Relaxed structures: ZnSe

In ZnSe, every Zn atom was replaced by Be or Cd. Each began in the structure of ZnSe, and the atoms and the lattice relaxed within its symmetry.

CdSe (F-43m), relaxed in PW91 (Quantum ESPRESSO):
{"group": "F-43m", "cell": {"a": 6.182}, "sites": [["Cd", "4a", 0, 0, 0], ["Se", "4d", 0.25, 0.25, 0.75]]}

CdSe (F-43m), relaxed in rev-vdW-DF2 (CP2K):
{"group": "F-43m", "cell": {"a": 6.188}, "sites": [["Cd", "4a", 0, 0, 0], ["Se", "4d", 0.25, 0.25, 0.75]]}
